Computed properties of GdScO3 (Pmm2)

The starting structure is that of Gd2O3 (P-4m2), with 1/2 of the Gd replaced by Sc in one ordered arrangement.

How was it computed?
VASP relaxed the cell in PBE, with PBE PAW potentials (O, Sc_sv, Gd), a 520 eV cutoff, Gaussian smearing of 0.02 eV. A copy was also relaxed with the machine-learned potential MACE-MPA-0.

Computing times, on virtual CPUs of a shared server
Method | k-points | One run
PBE (VASP) | 8×7×5 | 5.4 min on 2 CPUs
MS2 (VASP) | 8×7×5 | 19 min on 2 CPUs
MACE-MPA-0 | n/a | under 1 s on 1 CPU
One run is the wall time to compute the 5-atom cell from scratch, at fixed geometry with those k-points, plus any analysis of its bands, orbitals and charges, which differs between methods.

A machine-learned potential finds that this structure, once disturbed, distorts and gains at least 216 meV per atom. PBE: Without U the 4f levels lie too near the Fermi level. The spins were started parallel, and another order may lie lower.

Where are the atoms?
The crystal is orthorhombic (Pmm2). Its primitive cell in POSCAR format:
GdScO3
1.0
3.4757 0 0
0 3.8794 0
0 0 5.375
O Sc Gd
3 1 1
Direct
0 0 0.0187
0.5 0.5 0.9475
0 0 0.525
0.5 0 0.7917
0 0.5 0.217

Gd has 6 O at 2.21 to 2.55 Å; Sc has 6 O at 2.11 to 2.25 Å.

What is known of its stability?
At 0 K, MACE-MPA-0 finds it unstable, with imaginary vibration at the zone centre (down to 110i cm⁻¹).

What does the calculation predict?
Band gap (eV): PBE gives 1.53
Formation energy (eV/atom): PBE gives −3.242, MACE-MPA-0 gives −3.371
Spin moment per atom (μB): PBE gives 1.40
Volume per atom (Å³): PBE gives 14.49, MACE-MPA-0 gives 14.65
Harmonic-mean electron mass (m_e): PBE gives 0.714

In PBE the valence edge is mainly O p.

What has been measured?
A sample of this composition has been made, with a cell that fits Pnma (Uecker et al., 2013).